Computed properties of ScNb2In3 (Cmmm)

This crystal was derived from ScZr2In3 (Cmmm) by replacing Zr by Nb.

We optimised the atoms and lattice with plane-wave r2SCAN in VASP, keeping the symmetry. For comparison we relaxed it with PBEsol (VASP) and the machine-learned potential PET-MAD-S 1.6.

Computing times, on virtual CPUs of a shared Intel Xeon server
Method | k-points | One run
r2SCAN (VASP) | 9×9×8 | not given
r2SCAN (GPAW) | 9×9×8 | 5.6 min on 8 CPUs
PBEsol (VASP) | 9×9×8 | not given
MGGAC (VASP) | 9×9×8 | not given
PET-MAD-S 1.6 | n/a | under 1 s on 1 CPU
PBEsol+DMFT (w2dynamics) | 8×8×8 | not given
One run is the wall time to compute the 6-atom cell from scratch, at fixed geometry with those k-points, plus any analysis of its bands, orbitals and charges, which differs between methods. DMFT's k-points and times are for primitive cells, which can have fewer atoms, and one run covers its bands and all the iterations of its loop.

The density of states is a broadened average over interpolated bands, and can be 20% or more from the value at the Fermi level itself.

The crystal is orthorhombic (Cmmm). Its primitive cell in extended XYZ format, in Å:
6
Lattice="0 2.145 -6.3362 0 2.145 6.3362 4.4586 0 0" pbc="T T T"
Sc 0 0 0
Nb 0 2.145 -2.225
Nb 0 2.145 2.225
In 2.229 2.145 0
In 2.229 2.145 -4.223
In 2.229 2.145 4.223

Property | Method and value
Formation energy (eV/atom) | r2SCAN gives −0.192, PBEsol gives −0.144, PET-MAD-S 1.6 gives −0.189
Volume per atom (Å³) | r2SCAN gives 20.20, PBEsol gives 19.60, PET-MAD-S 1.6 gives 20.33
Bulk modulus (GPa) | PET-MAD-S 1.6 gives 92
Density of states at E_F (states/eV per atom) | r2SCAN gives 0.49, PBEsol gives 0.53

It has no band gap in r2SCAN, and the states at the Fermi level are mainly Nb d and Sc d. Dynamical mean-field theory (PBEsol+DMFT in w2dynamics; U = 3 eV and J = 0.48 eV on Nb d) describes the paramagnet at 600 K. Such results depend on U and J. The paramagnet is a Fermi liquid. It has a mass enhancement of 1.1 and no large unscreened d moment.

At 0 K, PET-MAD-S 1.6 finds no imaginary vibration in a supercell of 48 atoms.